Relaxed structures: HfSTe

In HfSTe, one S atom in 9 was replaced by Cl or As. All runs used one cell of 27 atoms, in which the atoms and the lattice relaxed.

Cl substituting for S in HfSTe (P3m1), 1 in 9, relaxed in PBE+D3(BJ) (VASP):
{"group": "R3m", "cell": {"a": 11.206, "c": 18.765}, "sites": [["Cl", "3a", 0, 0, 0.2512], ["Hf", "9b", 0.2167, 0.4335, 0.9939], ["Hf", "9b", 0.2219, 0.4438, 0.6543], ["Hf", "9b", 0.2221, 0.1111, 0.6566], ["S", "3a", 0, 0, 0.5857], ["S", "3a", 0, 0, 0.917], ["S", "18c", 0.002, 0.3351, 0.9184], ["Te", "9b", 0.1089, 0.2179, 0.0917], ["Te", "9b", 0.1102, 0.5551, 0.4242], ["Te", "9b", 0.1107, 0.2214, 0.4246]]}

As substituting for S in HfSTe (P3m1), 1 in 9, relaxed in PBE+D3(BJ) (VASP):
{"group": "R3m", "cell": {"a": 11.192, "c": 18.787}, "sites": [["As", "3a", 0, 0, 0.2405], ["Hf", "9b", 0.2205, 0.1103, 0.3204], ["Hf", "9b", 0.2216, 0.1108, 0.9914], ["Hf", "9b", 0.2217, 0.4435, 0.3229], ["S", "3a", 0, 0, 0.5869], ["S", "3a", 0, 0, 0.921], ["S", "18c", 0.0007, 0.3364, 0.253], ["Te", "9b", 0.1087, 0.5543, 0.7593], ["Te", "9b", 0.1105, 0.2211, 0.4245], ["Te", "9b", 0.1108, 0.2215, 0.7593]]}
